Relaxed structures: CsO4Cl

Films of CsO4Cl with (110) faces were cut to different thicknesses. Each has the bulk's composition, and bare surfaces. The in-plane lattice was held at the bulk's, and all atoms relaxed.

The (110) surface of CsO4Cl (F-43m), 5.7 Å film, relaxed in PBE (VASP) (doubtful: the cells may differ in a second way, such as a distortion that only some of them made, so their differences needn't come from the stated change):
12
Lattice="8.0831 0 0 0 5.7156 0 0 0 18.2527" pbc="T T F"
O 7.097 0 6.71
O 5.222 1.195 7.621
O 5.222 4.521 7.621
Cl 6.06 0 7.732
Cs 2.021 0 7.988
O 6.711 0 9.068
O 2.669 2.858 9.185
Cs 6.063 2.858 10.265
Cl 2.018 2.858 10.52
O 1.181 1.663 10.632
O 1.181 4.053 10.632
O 3.055 2.858 11.542

The (110) surface of CsO4Cl (F-43m), 8.6 Å film, relaxed in PBE (VASP) (doubtful: the cell's symmetry or starting geometry may have kept it from a lower structure):
18
Lattice="8.0831 0 0 0 5.7156 0 0 0 21.1106" pbc="T T F"
O 6.978 0 6.569
Cl 6.063 0 7.707
O 5.21 1.193 7.684
O 5.21 4.523 7.684
Cs 2.029 0 7.836
O 6.859 0 8.952
O 2.858 2.858 9.355
O 1.171 1.659 10.555
Cl 2.013 2.858 10.555
Cs 6.063 2.858 10.555
O 1.171 4.057 10.555
O 2.858 2.858 11.756
O 6.859 0 12.159
Cs 2.029 0 13.275
Cl 6.063 0 13.404
O 5.21 1.193 13.427
O 5.21 4.523 13.427
O 6.978 0 14.541

The (110) surface of CsO4Cl (F-43m), 11.4 Å film, relaxed in PBE (VASP) (doubtful: the cells may differ in a second way, such as a distortion that only some of them made, so their differences needn't come from the stated change):
24
Lattice="8.0831 0 0 0 5.7156 0 0 0 23.9686" pbc="T T F"
O 7.016 0 6.625
Cl 6.049 0 7.717
O 5.202 1.194 7.657
O 5.202 4.522 7.657
Cs 1.998 0 7.865
O 6.787 0 9.001
O 2.679 2.858 9.169
Cs 6.101 2.858 10.416
Cl 2.029 2.858 10.491
O 1.194 1.66 10.613
O 1.194 4.056 10.613
O 3.048 2.858 11.537
O 7.089 0 12.432
O 5.235 1.198 13.356
O 5.235 4.517 13.356
Cl 6.07 0 13.477
Cs 2.06 0 13.553
O 6.721 0 14.8
O 2.745 2.858 14.967
Cs 6.039 2.858 16.104
O 1.161 1.664 16.312
Cl 2.007 2.858 16.252
O 1.161 4.052 16.312
O 2.975 2.858 17.343
